Crystal record: NbNi3 (Pm-3n)

This crystal was built from WNi3 (Pm-3n) by replacing W by Nb.

Our DFT code relaxed the cell in r2SCAN, with our DFT code's soft PAW datasets, plane waves to 500 eV, Gaussian smearing of 0.1 eV. A copy was also relaxed with the hybrid HSE06 (our DFT code), PBEsol (our DFT code) and the machine-learned potential PET-OMat-S.

Computing times, on virtual CPUs of a shared AMD EPYC server
Method | k-points | One run
r2SCAN (our DFT code) | 9×9×9 | 28 s on 1 CPU
r2SCAN (VASP) | 9×9×9 | not given
PBEsol (our DFT code) | 9×9×9 | 17 s on 1 CPU
r2SCAN-L (VASP) | 9×9×9 | not given
r2SCAN+rVV10 (our DFT code) | 9×9×9 | 18 s on 1 CPU
HISS (our DFT code) | 9×9×9 | 33 s on 12 CPUs
HSE06 (our DFT code) | 9×9×9 | 31 s on 12 CPUs
PET-OMat-S | n/a | under 1 s on 1 CPU
One run is the wall time to compute the 8-atom cell from scratch, at fixed geometry with those k-points, plus any analysis of its bands, orbitals and charges, which differs between methods.

A machine-learned potential finds that this structure, once disturbed, distorts and gains at least 22 meV per atom. The properties listed below are for a state with no moment on Ni. HSE06 tends to make a metal's bands too wide and its moments too large, so a GGA is often nearer to measurement. The density of states is a broadened average over interpolated bands, and can be 20% or more from the value at the Fermi level itself.

Method | Formation energy (eV/atom) | Volume per atom (Å³) | Density of states at E_F (states/eV per atom) | Highest phonon at Γ (cm⁻¹)
r2SCAN | −0.199 | 12.30 | 0.90 | n/a
HSE06 | −0.179 | 12.19 | 0.49 | 377
PBEsol | −0.243 | 12.16 | 0.93 | 371
PET-OMat-S | −0.202 | 12.63 | n/a | 354

It has no band gap in r2SCAN, and the states at the Fermi level are mainly Ni d. It has none in HISS or HSE06 either.

At 0 K, PBEsol finds it unstable against strain, though HSE06 finds no imaginary vibration at the zone centre.

data_NbNi3
_symmetry_space_group_name_H-M 'Pm-3n'
_symmetry_Int_Tables_number 223
_cell_length_a 4.616
_cell_length_b 4.616
_cell_length_c 4.616
_cell_angle_alpha 90
_cell_angle_beta 90
_cell_angle_gamma 90
loop_
_atom_site_label
_atom_site_fract_x
_atom_site_fract_y
_atom_site_fract_z
Ni1 0 0.5 0.25
Nb1 0 0 0